Relaxed structures: Hg2Zn3Te5

In Hg2Zn3Te5, one Hg atom in 6 (site 1 of 2) was replaced by Al, In or Au. All runs used one cell of 30 atoms, in which the atoms and the lattice relaxed.

Hg2Zn3Te5 (Cm), relaxed in r2SCAN:
{"group": "Cm", "cell": {"a": 14.742, "b": 4.439, "c": 10.896, "beta": 119.33}, "sites": [["Hg", "2a", 0.0016, 0, 0.5096], ["Hg", "2a", 0.3947, 0, 0.0873], ["Te", "2a", 0.006, 0, 0.2529], ["Te", "2a", 0.1149, 0.5, 0.6735], ["Te", "2a", 0.1907, 0, 0.051], ["Te", "2a", 0.2906, 0.5, 0.4438], ["Te", "2a", 0.3998, 0, 0.8309], ["Zn", "2a", 0.1007, 0.5, 0.9065], ["Zn", "2a", 0.1992, 0, 0.3], ["Zn", "2a", 0.3019, 0.5, 0.6945]]}

Hg2Zn3Te5 (Cm), relaxed in r2SCAN+rVV10:
{"group": "Cm", "cell": {"a": 14.652, "b": 4.411, "c": 10.83, "beta": 119.33}, "sites": [["Hg", "2a", 0.0015, 0, 0.5096], ["Hg", "2a", 0.3945, 0, 0.0867], ["Te", "2a", 0.0058, 0, 0.2529], ["Te", "2a", 0.1151, 0.5, 0.6739], ["Te", "2a", 0.1907, 0, 0.0512], ["Te", "2a", 0.2905, 0.5, 0.4437], ["Te", "2a", 0.3998, 0, 0.8306], ["Zn", "2a", 0.1009, 0.5, 0.9069], ["Zn", "2a", 0.1993, 0, 0.3002], ["Zn", "2a", 0.3019, 0.5, 0.6944]]}

Al substituting for Hg (site 1 of 2) in Hg2Zn3Te5 (Cm), 1 in 6, relaxed in r2SCAN:
30
Lattice="7.3779 -6.6307 -0.019 7.3779 6.6307 -0.019 -5.3902 0 9.5422" pbc="T T T"
Zn 5.371 -4.421 0.891
Zn 5.441 0.027 0.897
Zn 5.441 4.393 0.897
Te 7.94 -4.421 1.593
Te 7.995 -0.016 1.584
Te 7.995 4.437 1.584
Zn 8.67 -2.239 2.913
Zn 1.292 0.029 2.932
Zn 8.619 2.21 2.886
Te 3.888 -4.421 3.084
Te 3.986 0.101 3.167
Te 3.986 4.319 3.167
Al 4.653 2.21 4.635
Hg 4.703 -6.59 4.708
Hg 4.703 -2.251 4.708
Te 7.276 2.21 5.245
Te 7.477 -2.206 5.275
Te 0.099 -0.004 5.294
Zn 0.711 2.21 6.625
Zn 0.594 -2.202 6.695
Zn 7.972 -0.008 6.677
Te 3.357 2.21 6.944
Te 3.197 -2.262 7.087
Te 10.575 0.052 7.068
Hg 4.01 -0.06 8.642
Hg 4.01 4.48 8.642
Hg 4.062 -4.42 8.724
Te -0.472 2.21 9.011
Te -0.555 -2.191 9.074
Te 6.823 -0.019 9.055

Al substituting for Hg (site 1 of 2) in Hg2Zn3Te5 (Cm), 1 in 6, relaxed in PBEsol:
30
Lattice="7.309 -6.5812 -0.0216 7.309 6.5812 -0.0216 -5.3436 0 9.462" pbc="T T T"
Zn 5.322 -4.388 0.884
Zn 5.388 0.026 0.885
Zn 5.388 4.362 0.885
Te 7.874 -4.388 1.567
Te 7.926 -0.014 1.561
Te 7.926 4.401 1.561
Zn 8.589 -2.22 2.879
Zn 1.28 0.026 2.901
Zn 8.544 2.194 2.861
Te 3.862 -4.388 3.07
Te 3.947 0.088 3.134
Te 3.947 4.299 3.134
Al 4.611 2.194 4.602
Hg 4.655 -6.554 4.664
Hg 4.655 -2.221 4.664
Te 7.402 -2.188 5.223
Te 0.093 -0.006 5.244
Te 7.228 2.194 5.202
Zn 0.584 -2.187 6.637
Zn 7.893 -0.007 6.615
Zn 0.685 2.194 6.571
Te 3.31 2.194 6.908
Te 3.171 -2.239 7.027
Te 10.48 0.046 7.006
Hg 4.012 -4.388 8.635
Hg 3.968 -0.05 8.564
Hg 3.968 4.438 8.564
Te -0.486 2.194 8.937
Te -0.558 -2.177 8.998
Te 6.751 -0.017 8.976

In substituting for Hg (site 1 of 2) in Hg2Zn3Te5 (Cm), 1 in 6, relaxed in r2SCAN:
30
Lattice="7.4099 -6.6524 -0.0088 7.4099 6.6524 -0.0088 -5.4004 0 9.5808" pbc="T T T"
Zn 5.41 -4.435 0.89
Zn 5.439 0.012 0.867
Zn 5.439 4.423 0.867
Te 7.973 -4.435 1.61
Te 7.987 -0.005 1.613
Te 7.987 4.44 1.613
Zn 8.679 -2.229 2.924
Zn 1.269 0.012 2.933
Zn 8.702 2.217 2.9
Te 3.938 -4.435 3.097
Te 3.949 -0.025 3.094
Te 3.949 4.46 3.094
Hg 4.743 -6.603 4.734
Hg 4.743 -2.267 4.734
In 4.693 2.217 4.682
Te 7.519 -2.218 5.312
Te 0.109 0.001 5.321
Te 7.504 2.217 5.307
Zn 0.664 -2.197 6.723
Zn 8.074 -0.021 6.714
Zn 0.68 2.217 6.69
Te 3.263 -2.236 7.139
Te 10.673 0.018 7.13
Te 3.292 2.217 7.155
Hg 4.047 -4.435 8.758
Hg 4.05 -0.058 8.752
Hg 4.05 4.493 8.752
Te -0.532 -2.214 9.085
Te 6.878 -0.004 9.076
Te -0.521 2.217 9.059

In substituting for Hg (site 1 of 2) in Hg2Zn3Te5 (Cm), 1 in 6, relaxed in PBEsol:
30
Lattice="7.3388 -6.6039 -0.0126 7.3388 6.6039 -0.0126 -5.3536 0 9.4986" pbc="T T T"
Zn 5.359 -4.403 0.883
Zn 5.39 0.013 0.856
Zn 5.39 4.39 0.856
Te 7.905 -4.403 1.583
Te 7.92 -0.005 1.589
Te 7.92 4.408 1.589
Zn 8.596 -2.214 2.892
Zn 1.257 0.013 2.904
Zn 8.622 2.201 2.868
Te 3.909 -4.403 3.08
Te 3.914 -0.031 3.065
Te 3.914 4.434 3.065
In 4.647 2.201 4.644
Hg 4.689 -6.566 4.689
Hg 4.689 -2.239 4.689
Te 7.44 -2.201 5.259
Te 0.101 -0.001 5.271
Te 7.442 2.201 5.258
Zn 0.655 2.201 6.628
Zn 0.646 -2.181 6.664
Zn 7.985 -0.021 6.652
Te 3.23 -2.218 7.075
Te 10.569 0.017 7.063
Te 3.248 2.201 7.103
Hg 4.002 -4.403 8.669
Hg 4.004 -0.052 8.664
Hg 4.004 4.454 8.664
Te -0.537 -2.199 9.01
Te 6.801 -0.003 8.997
Te -0.528 2.201 8.983

Au substituting for Hg (site 1 of 2) in Hg2Zn3Te5 (Cm), 1 in 6, relaxed in r2SCAN:
30
Lattice="7.3402 -6.6114 0.0175 7.3402 6.6114 0.0175 -5.3157 0 9.4706" pbc="T T T"
Zn 5.353 -4.408 0.897
Zn 5.351 -0.008 0.927
Zn 5.351 4.416 0.927
Te 7.913 -4.408 1.621
Te 7.917 0.002 1.626
Te 7.917 4.405 1.626
Zn 8.657 -2.203 2.921
Zn 1.317 -0.001 2.903
Zn 8.61 2.204 2.958
Te 3.92 -4.408 3.122
Te 3.942 0.079 3.148
Te 3.942 4.329 3.148
Au 4.718 2.204 4.647
Hg 4.699 -2.16 4.657
Hg 4.699 6.568 4.657
Te 7.459 -2.199 5.291
Te 0.119 -0.005 5.273
Te 7.37 2.204 5.28
Zn 0.688 -2.237 6.621
Zn 8.028 0.034 6.638
Zn 0.729 2.204 6.637
Te 3.331 2.204 6.986
Te 3.283 -2.2 7.099
Te 10.623 -0.004 7.116
Hg 4.057 -4.408 8.673
Hg 4.003 0.059 8.65
Hg 4.003 4.349 8.65
Te -0.516 -2.203 8.993
Te 6.824 -0.001 9.011
Te -0.481 2.204 9

Au substituting for Hg (site 1 of 2) in Hg2Zn3Te5 (Cm), 1 in 6, relaxed in PBEsol:
30
Lattice="7.2739 -6.5596 0.0162 7.2739 6.5596 0.0162 -5.2692 0 9.3872" pbc="T T T"
Zn 5.308 -4.373 0.886
Zn 5.301 -0.01 0.918
Zn 5.301 4.383 0.918
Te 7.847 -4.373 1.605
Te 7.848 0.003 1.607
Te 7.848 4.37 1.607
Zn 8.582 -2.183 2.892
Zn 1.308 -0.003 2.876
Zn 8.535 2.187 2.927
Te 3.888 -4.373 3.096
Te 3.911 0.08 3.128
Te 3.911 4.293 3.128
Hg 4.655 -2.148 4.616
Au 4.67 2.187 4.612
Hg 4.655 6.521 4.616
Te 7.389 -2.182 5.242
Te 0.116 -0.004 5.225
Te 7.296 2.187 5.229
Zn 0.677 -2.219 6.559
Zn 7.951 0.033 6.575
Zn 0.715 2.187 6.581
Te 3.3 2.187 6.924
Te 3.253 -2.182 7.035
Te 10.527 -0.005 7.051
Hg 4.015 -4.373 8.591
Hg 3.968 0.054 8.57
Hg 3.968 4.319 8.57
Te -0.516 -2.186 8.913
Te 6.758 -0.001 8.929
Te -0.483 2.187 8.925

Au substituting for Hg (site 1 of 2) in Hg2Zn3Te5 (Cm), 1 in 6, relaxed in r2SCAN+rVV10:
30
Lattice="7.2953 -6.5686 0.0179 7.2953 6.5686 0.0179 -5.2827 0 9.4154" pbc="T T T"
Zn 5.318 -4.379 0.888
Zn 5.316 -0.01 0.918
Zn 5.316 4.389 0.918
Te 7.861 -4.379 1.615
Te 7.864 0.003 1.621
Te 7.864 4.377 1.621
Zn 8.603 -2.189 2.905
Zn 1.308 -0.001 2.888
Zn 8.559 2.19 2.942
Te 3.896 -4.379 3.102
Te 3.916 0.078 3.126
Te 3.916 4.302 3.126
Hg 4.671 -2.146 4.631
Au 4.694 2.19 4.617
Hg 4.671 6.525 4.631
Te 0.119 -0.005 5.244
Te 7.414 -2.184 5.262
Te 7.328 2.19 5.252
Zn 0.686 -2.222 6.581
Zn 7.982 0.033 6.599
Zn 0.724 2.19 6.597
Te 3.313 2.19 6.942
Te 3.267 -2.185 7.059
Te 10.562 -0.005 7.077
Hg 4.034 -4.379 8.631
Hg 3.978 0.061 8.607
Hg 3.978 4.318 8.607
Te -0.514 -2.188 8.937
Te -0.474 2.19 8.947
Te 6.782 -0.001 8.955
